Relaxed structures: NiMoO4

In NiMoO4, one Mo atom in 8 was replaced by Rh or Lu. All runs used one cell of 48 atoms, in which the atoms and the lattice relaxed.

Rh substituting for Mo in NiMoO4 (P2/c), 1 in 8, spin-polarized, not the ground state, relaxed in r2SCAN:
{"group": "C2", "cell": {"a": 13.258, "b": 11.251, "c": 9.079, "beta": 132.67}, "sites": [["Mo", "2a", 0, 0.2188, 0], ["Mo", "2b", 0, 0.2183, 0.5], ["Mo", "2b", 0, 0.7176, 0.5], ["Mo", "4c", 0.2485, 0.0344, 0.7527], ["Mo", "4c", 0.2494, 0.0322, 0.2497], ["Ni", "4c", 0.0003, 0.4555, 0.7518], ["Ni", "4c", 0.0019, 0.9486, 0.2464], ["Ni", "4c", 0.2468, 0.796, 0.4919], ["Ni", "4c", 0.2498, 0.7952, 0.002], ["O", "4c", 0.0789, 0.8148, 0.7096], ["O", "4c", 0.079, 0.3157, 0.7087], ["O", "4c", 0.0806, 0.315, 0.2109], ["O", "4c", 0.0809, 0.8167, 0.2121], ["O", "4c", 0.0896, 0.0686, 0.7037], ["O", "4c", 0.0912, 0.0702, 0.2025], ["O", "4c", 0.0917, 0.573, 0.2029], ["O", "4c", 0.0921, 0.5706, 0.7034], ["O", "4c", 0.1571, 0.18, 0.5453], ["O", "4c", 0.1582, 0.1798, 0.0465], ["O", "4c", 0.1587, 0.6805, 0.5469], ["O", "4c", 0.1668, 0.6804, 0.0531], ["O", "4c", 0.1699, 0.4358, 0.5392], ["O", "4c", 0.1707, 0.9343, 0.0416], ["O", "4c", 0.1715, 0.4339, 0.0406], ["O", "4c", 0.1722, 0.9375, 0.542], ["Rh", "2a", 0, 0.7079, 0]]}

Rh substituting for Mo in NiMoO4 (P2/c), 1 in 8, spin-polarized, not the ground state, relaxed in PBEsol:
{"group": "C2", "cell": {"a": 13.195, "b": 11.115, "c": 8.939, "beta": 132.36}, "sites": [["Mo", "2a", 0, 0.216, 0], ["Mo", "2b", 0, 0.2142, 0.5], ["Mo", "2b", 0, 0.7151, 0.5], ["Mo", "4c", 0.2494, 0.0344, 0.2493], ["Mo", "4c", 0.2496, 0.5383, 0.2448], ["Ni", "4c", 0.0007, 0.4529, 0.7522], ["Ni", "4c", 0.0022, 0.9465, 0.2478], ["Ni", "4c", 0.247, 0.7987, 0.4931], ["Ni", "4c", 0.25, 0.7973, 0.0024], ["O", "4c", 0.0796, 0.8154, 0.7129], ["O", "4c", 0.0798, 0.3156, 0.7111], ["O", "4c", 0.0816, 0.3155, 0.2138], ["O", "4c", 0.0836, 0.8196, 0.2168], ["O", "4c", 0.0873, 0.067, 0.7036], ["O", "4c", 0.0888, 0.069, 0.202], ["O", "4c", 0.089, 0.5714, 0.2023], ["O", "4c", 0.09, 0.5695, 0.7032], ["O", "4c", 0.1593, 0.1813, 0.5449], ["O", "4c", 0.1604, 0.1805, 0.0468], ["O", "4c", 0.1609, 0.6817, 0.5476], ["O", "4c", 0.1686, 0.4353, 0.5362], ["O", "4c", 0.1693, 0.9332, 0.0384], ["O", "4c", 0.1695, 0.6814, 0.0541], ["O", "4c", 0.1707, 0.4324, 0.0375], ["O", "4c", 0.1717, 0.9371, 0.5404], ["Rh", "2a", 0, 0.7072, 0]]}

Rh substituting for Mo in NiMoO4 (P2/c), 1 in 8, spin-polarized, not the ground state, relaxed in r2SCAN+rVV10:
{"group": "C2", "cell": {"a": 13.229, "b": 11.222, "c": 9.029, "beta": 132.55}, "sites": [["Mo", "2a", 0, 0.2189, 0], ["Mo", "2b", 0, 0.2186, 0.5], ["Mo", "2b", 0, 0.7182, 0.5], ["Mo", "4c", 0.2476, 0.0352, 0.7545], ["Mo", "4c", 0.25, 0.0329, 0.2496], ["Ni", "4c", 0.0002, 0.4552, 0.2482], ["Ni", "4c", 0.0041, 0.9498, 0.2466], ["Ni", "4c", 0.2458, 0.7962, 0.4914], ["Ni", "4c", 0.2495, 0.7955, 0.0013], ["O", "4c", 0.0783, 0.8155, 0.71], ["O", "4c", 0.0788, 0.3166, 0.7086], ["O", "4c", 0.0811, 0.8153, 0.2123], ["O", "4c", 0.0812, 0.3154, 0.2119], ["O", "4c", 0.0881, 0.0677, 0.7036], ["O", "4c", 0.0913, 0.5728, 0.2033], ["O", "4c", 0.0915, 0.0712, 0.2033], ["O", "4c", 0.0919, 0.571, 0.7043], ["O", "4c", 0.1565, 0.1799, 0.5437], ["O", "4c", 0.1581, 0.1797, 0.0457], ["O", "4c", 0.1588, 0.6809, 0.5467], ["O", "4c", 0.1693, 0.9337, 0.0416], ["O", "4c", 0.17, 0.4359, 0.5392], ["O", "4c", 0.1708, 0.6789, 0.0583], ["O", "4c", 0.171, 0.4329, 0.0395], ["O", "4c", 0.1729, 0.9378, 0.5421], ["Rh", "2a", 0, 0.7041, 0]]}

Lu substituting for Mo in NiMoO4 (P2/c), 1 in 8, spin-polarized, not the ground state, relaxed in r2SCAN:
{"group": "C2", "cell": {"a": 13.269, "b": 11.233, "c": 9.103, "beta": 132.33}, "sites": [["Lu", "2a", 0, 0.7274, 0], ["Mo", "2a", 0, 0.2161, 0], ["Mo", "2b", 0, 0.2121, 0.5], ["Mo", "2b", 0, 0.7164, 0.5], ["Mo", "4c", 0.2395, 0.5411, 0.2296], ["Mo", "4c", 0.2457, 0.0273, 0.2464], ["Ni", "4c", 0.0018, 0.4514, 0.7487], ["Ni", "4c", 0.0071, 0.9524, 0.2693], ["Ni", "4c", 0.2463, 0.2945, 0.9979], ["Ni", "4c", 0.2492, 0.3032, 0.49], ["O", "4c", 0.0778, 0.313, 0.7071], ["O", "4c", 0.08, 0.8131, 0.7089], ["O", "4c", 0.0811, 0.313, 0.2113], ["O", "4c", 0.0822, 0.066, 0.6991], ["O", "4c", 0.0913, 0.0705, 0.2062], ["O", "4c", 0.0925, 0.5637, 0.2061], ["O", "4c", 0.0932, 0.8354, 0.2504], ["O", "4c", 0.0956, 0.567, 0.7041], ["O", "4c", 0.157, 0.1759, 0.0477], ["O", "4c", 0.1595, 0.6801, 0.5482], ["O", "4c", 0.1603, 0.1829, 0.5491], ["O", "4c", 0.1611, 0.9305, 0.0326], ["O", "4c", 0.1676, 0.9417, 0.5476], ["O", "4c", 0.1696, 0.4362, 0.537], ["O", "4c", 0.1706, 0.4312, 0.0374], ["O", "4c", 0.1809, 0.6739, 0.0608]]}

Lu substituting for Mo in NiMoO4 (P2/c), 1 in 8, spin-polarized, not the ground state, relaxed in PBEsol:
{"group": "C2", "cell": {"a": 13.194, "b": 11.132, "c": 8.998, "beta": 132.04}, "sites": [["Lu", "2a", 0, 0.7273, 0], ["Mo", "2a", 0, 0.2141, 0], ["Mo", "2b", 0, 0.2091, 0.5], ["Mo", "2b", 0, 0.714, 0.5], ["Mo", "4c", 0.2391, 0.5428, 0.2304], ["Mo", "4c", 0.2461, 0.0293, 0.247], ["Ni", "4c", 0.0017, 0.4494, 0.7485], ["Ni", "4c", 0.0064, 0.9513, 0.2683], ["Ni", "4c", 0.247, 0.2968, 0.9985], ["Ni", "4c", 0.2479, 0.3044, 0.4887], ["O", "4c", 0.079, 0.3133, 0.71], ["O", "4c", 0.0802, 0.8135, 0.7114], ["O", "4c", 0.0813, 0.3137, 0.2129], ["O", "4c", 0.0822, 0.0665, 0.6989], ["O", "4c", 0.0893, 0.0698, 0.2055], ["O", "4c", 0.0902, 0.5625, 0.2055], ["O", "4c", 0.0924, 0.5661, 0.7021], ["O", "4c", 0.0962, 0.8346, 0.253], ["O", "4c", 0.1597, 0.177, 0.0485], ["O", "4c", 0.1617, 0.93, 0.0314], ["O", "4c", 0.1622, 0.1836, 0.5487], ["O", "4c", 0.1622, 0.6809, 0.5502], ["O", "4c", 0.1678, 0.9401, 0.5477], ["O", "4c", 0.1687, 0.4351, 0.5341], ["O", "4c", 0.1695, 0.4313, 0.0344], ["O", "4c", 0.1808, 0.6757, 0.0583]]}

Lu substituting for Mo in NiMoO4 (P2/c), 1 in 8, spin-polarized, not the ground state, relaxed in r2SCAN+rVV10:
{"group": "C2", "cell": {"a": 13.206, "b": 11.198, "c": 9.063, "beta": 132.21}, "sites": [["Lu", "2a", 0, 0.7277, 0], ["Mo", "2a", 0, 0.2161, 0], ["Mo", "2b", 0, 0.212, 0.5], ["Mo", "2b", 0, 0.716, 0.5], ["Mo", "4c", 0.2392, 0.5412, 0.2299], ["Mo", "4c", 0.2456, 0.0271, 0.2464], ["Ni", "4c", 0.0021, 0.4514, 0.7491], ["Ni", "4c", 0.0069, 0.9525, 0.269], ["Ni", "4c", 0.2466, 0.2947, 0.9983], ["Ni", "4c", 0.249, 0.3032, 0.4898], ["O", "4c", 0.0784, 0.3133, 0.7077], ["O", "4c", 0.0799, 0.8133, 0.7092], ["O", "4c", 0.0813, 0.3135, 0.2115], ["O", "4c", 0.0822, 0.0665, 0.6992], ["O", "4c", 0.0909, 0.0708, 0.2067], ["O", "4c", 0.0918, 0.5643, 0.2065], ["O", "4c", 0.0938, 0.8354, 0.2506], ["O", "4c", 0.0953, 0.5673, 0.7045], ["O", "4c", 0.1574, 0.1755, 0.0473], ["O", "4c", 0.1601, 0.6797, 0.5484], ["O", "4c", 0.1604, 0.93, 0.0317], ["O", "4c", 0.1608, 0.1829, 0.5486], ["O", "4c", 0.1674, 0.9413, 0.5474], ["O", "4c", 0.1689, 0.4359, 0.5363], ["O", "4c", 0.1703, 0.4308, 0.0376], ["O", "4c", 0.1808, 0.6737, 0.06]]}
